Relaxed structures: SrAl2ZrO6

In SrAl2ZrO6, every Zr atom was replaced by Sn, Hf or Pb. Each began in the structure of SrAl2ZrO6, and the atoms and the lattice relaxed within its symmetry.

SrAl2SnO6 (R32), unstable to distortion according to a learned potential, relaxed in PBEsol (Quantum ESPRESSO):
{"group": "R32", "cell": {"a": 5.256, "c": 12.976}, "sites": [["Al", "6c", 0, 0, 0.2559], ["O", "9d", 0, 0.4477, 0], ["O", "9e", 0, 0.61, 0.5], ["Sn", "3b", 0, 0, 0.5], ["Sr", "3a", 0, 0, 0]]}

SrAl2HfO6 (R32), unstable to distortion according to a learned potential, relaxed in PBEsol (Quantum ESPRESSO):
{"group": "R32", "cell": {"a": 5.242, "c": 12.713}, "sites": [["Al", "6c", 0, 0, 0.2527], ["Hf", "3b", 0, 0, 0.5], ["O", "9d", 0, 0.4473, 0], ["O", "9e", 0, 0.611, 0.5], ["Sr", "3a", 0, 0, 0]]}

SrAl2PbO6 (R32), unstable to distortion according to a learned potential, relaxed in PBEsol (Quantum ESPRESSO):
{"group": "R32", "cell": {"a": 5.309, "c": 13.032}, "sites": [["Al", "6c", 0, 0, 0.2554], ["O", "9d", 0, 0.4523, 0], ["O", "9e", 0, 0.5894, 0.5], ["Pb", "3b", 0, 0, 0.5], ["Sr", "3a", 0, 0, 0]]}
